Computed properties of HfTi2Pt4Bi4 (I-42m)

HfTi2Pt4Bi4 was derived from HfTi2Pt4Sb4 (I-42m) by replacing Sb by Bi.

We optimised the atoms and lattice with plane-wave r2SCAN in our DFT code, keeping the symmetry. We then ran the hybrid HSE06 (VASP) on the result.

Computing times, on virtual CPUs of a shared AMD EPYC server
Method | k-points | One run
r2SCAN (our DFT code) | 6×6×6 | 2.5 min on 1 CPU
SCAN (VASP) | 6×6×6 | not given
HSE06 (VASP) | 3×3×3 | not given
PBE0-1/3+SOC (our DFT code) | 3×3×3 | 3.5 min on 16 CPUs
One run is the wall time to compute the 11-atom cell from scratch, at fixed geometry with those k-points, plus any analysis of its bands, orbitals and charges, which differs between methods. Semilocal runs correct the energies, forces and stresses of PBE0-1/3+SOC (our DFT code) for a coarse k-mesh, and a single run's time leaves them out.

Spin-orbit coupling is left out of the properties listed below, though the crystal holds Bi and Pt. For the thermal conductivity, force constants were fitted to randomly displaced supercells, with k-meshes of their own, for the phonons' Boltzmann equation with three-phonon, four-phonon and isotope scattering. The crystal is perfect, ordered and at its 0 K volume, and conduction and scattering by electrons are left out. With r2SCAN or PBEsol, half of about 90 measured crystals came within a fifth and nine in ten within a factor of 2, not counting the softest and most anharmonic, for which no value is given. A random alloy can conduct several times less than an ordered one, and tens of times less if its masses differ widely. A learned potential lacks long-range dipole forces, and is typically 10 to 25% from DFT.

Property | Method and value
Band gap (eV) | r2SCAN gives 0.56, HSE06 gives 0.78
Formation energy (eV/atom) | r2SCAN gives −0.629
Volume per atom (Å³) | r2SCAN gives 23.42
Mean lattice thermal conductivity at 300 K (W/(m K)) | r2SCAN gives 5.95

In r2SCAN the gap is indirect; the valence edge is mainly Ti d and Bi p. PBE0-1/3 typically makes a semiconductor's gap 1.1 eV too wide. The hybrid PBE0-1/3+SOC in our DFT code disagrees on the band gap, giving 1.78 eV. LDA in the program VASP disagrees on the band gap, giving 0.30 eV.

At 0 K, r2SCAN finds no imaginary vibration at the zone centre.

The crystal is tetragonal, I-42m (No. 121), with a = 6.439 Å, c = 12.429 Å. Its sites are Ti 4d (0, 1/2, 1/4); Bi 4c (0, 1/2, 0), 4e (0, 0, 0.2759); Hf 2a (0, 0, 0); Pt 8i (0.271, 0.271, 0.3655).